Relaxed structures: Cs3Bi2Br9

In Cs3Bi2Br9, a fraction x of the Bi atoms was replaced by Sb. Every composition used one cell of 14 atoms with 2 of these sites, and the atoms and the lattice relaxed.

Cs3BiSbBr9 (P3m1), relaxed in PBEsol (VASP):
{"group": "P3m1", "cell": {"a": 7.887, "c": 9.721}, "sites": [["Bi", "1c", "2/3", "1/3", 0.1881], ["Br", "3d", 0.0003, 0.5001, 0.9977], ["Br", "3d", 0.1701, 0.3401, 0.6611], ["Br", "3d", 0.3277, 0.1639, 0.3402], ["Cs", "1a", 0, 0, 0.0101], ["Cs", "1b", "1/3", "2/3", 0.3335], ["Cs", "1c", "2/3", "1/3", 0.662], ["Sb", "1b", "1/3", "2/3", 0.8091]]}

Cs3Sb2Br9 (P-3m1), relaxed in PBEsol (VASP):
{"group": "P-3m1", "cell": {"a": 7.843, "c": 9.652}, "sites": [["Br", "3e", 0, 0.5, 0], ["Br", "6i", 0.1685, 0.337, 0.6617], ["Cs", "1a", 0, 0, 0], ["Cs", "2d", "1/3", "2/3", 0.3336], ["Sb", "2d", "1/3", "2/3", 0.8121]]}
